Crystal record: HgLaScCd (F-43m)

HgLaScCd was modelled from MgLaScIn (F-43m) by replacing In by Cd, then replacing Mg by Hg.

Method
We optimised the atoms and lattice with plane-wave r2SCAN in our DFT code, keeping the symmetry. For comparison we relaxed it with the hybrid HSE06 (our DFT code), PBEsol (our DFT code) and the machine-learned potential PET-OMat-S.

Computing times, on virtual CPUs of a shared Intel Xeon server
Method | k-points | One run
r2SCAN (our DFT code) | 9×9×9 | 2.4 min on 1 CPU
r2SCAN (GPAW) | 9×9×9 | not given
r2SCAN (VASP) | 9×9×9 | not given
PBEsol (our DFT code) | 9×9×9 | 53 s on 1 CPU
TASK (VASP) | 9×9×9 | not given
rSCAN (GPAW) | 9×9×9 | not given
HSE06 (our DFT code) | 7×7×7 | 2 min on 4 CPUs
HSE03 (our DFT code) | 7×7×7 | 1.8 min on 4 CPUs
PET-OMat-S | n/a | under 1 s on 1 CPU
One run is the wall time to compute the 4-atom cell from scratch, at fixed geometry with those k-points, plus any analysis of its bands, orbitals and charges, which differs between methods.

The Fermi velocity is from interpolated bands, which at times puts it 10 to 20% too low. HSE06 tends to make a metal's bands too wide and its moments too large, so a GGA is often nearer to measurement. The density of states is a broadened average over interpolated bands, and can be 20% or more from the value at the Fermi level itself.

Structure
The crystal is cubic (F-43m). Its primitive cell in fractional coordinates:
a, b, c = 5.29, 5.29, 5.29 Å; α, β, γ = 120°, 120°, 90°
Hg 0.25 0.75 0.5
Sc 0.5 0.5 0
Cd 0.75 0.25 0.5
La 0 0 0

Stability
At 0 K, r2SCAN finds no imaginary vibration at the zone centre, though PET-OMat-S finds a vibration that is very soft or unstable.

Properties
Property | r2SCAN | HSE06 | PBEsol | PET-OMat-S
Formation energy (eV/atom) | −0.390 | −0.410 | −0.370 | −0.335
Volume per atom (Å³) | 26.17 | 26.29 | 25.15 | 26.56
Bulk modulus (GPa) | n/a | 62 | 64 | 53
Density of states at E_F (states/eV per atom) | 1.19 | 0.78 | 1.44 | n/a
Shear modulus (GPa) | n/a | 26 | 16 | 12
Debye temperature from elasticity (K) | n/a | 203 | 160 | 141
Highest phonon at Γ (cm⁻¹) | 139 | 141 | 144 | 125
Mean Fermi velocity (10⁵ m/s) | 2.6 | 4.0 | 2.1 | n/a

It has no band gap in r2SCAN. It has none in HSE06 or HSE03 either.